Relaxed structures: LiC6

Films of LiC6 with (10-10) faces were cut to different thicknesses. Each has the bulk's composition, and bare surfaces. The in-plane lattice was held at the bulk's, and all atoms relaxed.

The (10-10) surface of LiC6 (P6/mmm), 14.9 Å film, relaxed in PBEsol (GPAW):
28
Lattice="4.3095 0 0 0 3.6571 0 0 0 26.6987" pbc="T T F"
C 1.509 1.829 6.561
C 2.801 1.829 6.561
Li 2.155 0 7.493
C 0.706 1.829 7.736
C 3.603 1.829 7.736
C 1.441 1.829 8.987
C 2.869 1.829 8.987
C 0.721 1.829 10.234
C 3.589 1.829 10.234
Li 0 0 11.458
C 1.439 1.829 11.479
C 2.871 1.829 11.479
C 0.719 1.829 12.73
C 3.59 1.829 12.73
C 1.436 1.829 13.969
C 2.874 1.829 13.969
Li 2.155 0 15.241
C 0.716 1.829 15.219
C 3.593 1.829 15.219
C 1.434 1.829 16.465
C 2.876 1.829 16.465
C 0.714 1.829 17.712
C 3.595 1.829 17.712
C 1.449 1.829 18.963
C 2.861 1.829 18.963
Li 0 0 19.205
C 0.646 1.829 20.137
C 3.663 1.829 20.137
